Relaxed structures: Cd2V2O7

In Cd2V2O7, every V atom was replaced by P, As, Sb or Bi. Each began in the structure of Cd2V2O7, and the atoms and the lattice relaxed within its symmetry.

Cd2P2O7 (C2/m), held on the lattice of Cd2V2O7, relaxed in PBE:
{"group": "C2/m", "cell": {"a": 7.154, "b": 9.174, "c": 5.053, "beta": 103.83}, "sites": [["Cd", "4h", 0, 0.3094, 0.5], ["O", "2a", 0, 0, 0], ["O", "4i", 0.1409, 0.5, 0.8073], ["O", "8j", 0.2144, 0.1397, 0.7461], ["P", "4i", 0.2052, 0, 0.9152]]}
